Relaxed structures: SnSi3Ge4

Biaxial strain was applied to SnSi3Ge4 in the (001) plane. Positive strain is tensile. The atoms and the rest of the lattice relaxed, so that the only stress is the imposed one.

SnSi3Ge4 (Pmm2), relaxed in r2SCAN (VASP):
{"group": "Pmm2", "cell": {"a": 4.015, "b": 8.045, "c": 5.678}, "sites": [["Ge", "1c", 0.5, 0, 0.2867], ["Ge", "1d", 0.5, 0.5, 0.2393], ["Ge", "2g", 0, 0.267, 0.738], ["Si", "1b", 0, 0.5, 0.9979], ["Si", "2h", 0.5, 0.2594, 0.4998], ["Sn", "1a", 0, 0, 0.0004]]}

SnSi3Ge4 (Pmm2), -1.5% biaxial strain in the (001) plane, relaxed in r2SCAN (VASP):
{"group": "Pmm2", "cell": {"a": 3.955, "b": 7.924, "c": 5.741}, "sites": [["Ge", "1c", 0.5, 0, 0.287], ["Ge", "1d", 0.5, 0.5, 0.2391], ["Ge", "2g", 0, 0.2671, 0.738], ["Si", "1b", 0, 0.5, 0.998], ["Si", "2h", 0.5, 0.2598, 0.4998], ["Sn", "1a", 0, 0, 0.0004]]}

SnSi3Ge4 (Pmm2), -1.5% biaxial strain in the (001) plane, relaxed in PBEsol (VASP):
{"group": "Pmm2", "cell": {"a": 3.952, "b": 7.916, "c": 5.731}, "sites": [["Ge", "1c", 0.5, 0, 0.2871], ["Ge", "1d", 0.5, 0.5, 0.239], ["Ge", "2g", 0, 0.2672, 0.7379], ["Si", "1b", 0, 0.5, 0.9984], ["Si", "2h", 0.5, 0.26, 0.4997], ["Sn", "1a", 0, 0, 0.0002]]}

SnSi3Ge4 (Pmm2), -3% biaxial strain in the (001) plane, relaxed in r2SCAN (VASP):
{"group": "Pmm2", "cell": {"a": 3.895, "b": 7.804, "c": 5.803}, "sites": [["Ge", "1c", 0.5, 0, 0.2873], ["Ge", "1d", 0.5, 0.5, 0.2389], ["Ge", "2g", 0, 0.2672, 0.7379], ["Si", "1b", 0, 0.5, 0.998], ["Si", "2h", 0.5, 0.2602, 0.4997], ["Sn", "1a", 0, 0, 0.0006]]}

SnSi3Ge4 (Pmm2), -3% biaxial strain in the (001) plane, relaxed in PBEsol (VASP):
{"group": "Pmm2", "cell": {"a": 3.892, "b": 7.795, "c": 5.807}, "sites": [["Ge", "1c", 0.5, 0, 0.2887], ["Ge", "1d", 0.5, 0.5, 0.2387], ["Ge", "2g", 0, 0.2677, 0.738], ["Si", "1b", 0, 0.5, 0.9988], ["Si", "2h", 0.5, 0.2608, 0.4995], ["Sn", "1a", 0, 0, 0.9988]]}

SnSi3Ge4 (Pmm2), -4.5% biaxial strain in the (001) plane, relaxed in r2SCAN (VASP):
{"group": "Pmm2", "cell": {"a": 3.834, "b": 7.683, "c": 5.868}, "sites": [["Ge", "1c", 0.5, 0, 0.2882], ["Ge", "1d", 0.5, 0.5, 0.2386], ["Ge", "2g", 0, 0.2675, 0.7379], ["Si", "1b", 0, 0.5, 0.9979], ["Si", "2h", 0.5, 0.2608, 0.4999], ["Sn", "1a", 0, 0, 0.9998]]}

SnSi3Ge4 (Pmm2), -4.5% biaxial strain in the (001) plane, relaxed in PBEsol (VASP):
{"group": "Pmm2", "cell": {"a": 3.832, "b": 7.675, "c": 5.875}, "sites": [["Ge", "1c", 0.5, 0, 0.2899], ["Ge", "1d", 0.5, 0.5, 0.2384], ["Ge", "2g", 0, 0.2679, 0.7378], ["Si", "1b", 0, 0.5, 0.9987], ["Si", "2h", 0.5, 0.2615, 0.4993], ["Sn", "1a", 0, 0, 0.9988]]}

SnSi3Ge4 (Pmm2), -4.5% biaxial strain in the (001) plane, other dimensions held, relaxed in r2SCAN (VASP):
{"group": "Pmm2", "cell": {"a": 3.834, "b": 7.683, "c": 5.678}, "sites": [["Ge", "1c", 0.5, 0, 0.2885], ["Ge", "1d", 0.5, 0.5, 0.2386], ["Ge", "2g", 0, 0.2677, 0.7375], ["Si", "1b", 0, 0.5, 0.999], ["Si", "2h", 0.5, 0.2606, 0.4996], ["Sn", "1a", 0, 0, 0.9997]]}

SnSi3Ge4 (Pmm2), -4.5% biaxial strain in the (001) plane, other dimensions held, relaxed in PBEsol (VASP):
{"group": "Pmm2", "cell": {"a": 3.832, "b": 7.675, "c": 5.662}, "sites": [["Ge", "1c", 0.5, 0, 0.2908], ["Ge", "1d", 0.5, 0.5, 0.2384], ["Ge", "2g", 0, 0.2682, 0.7374], ["Si", "1b", 0, 0.5, 0.9997], ["Si", "2h", 0.5, 0.2613, 0.4993], ["Sn", "1a", 0, 0, 0.9978]]}
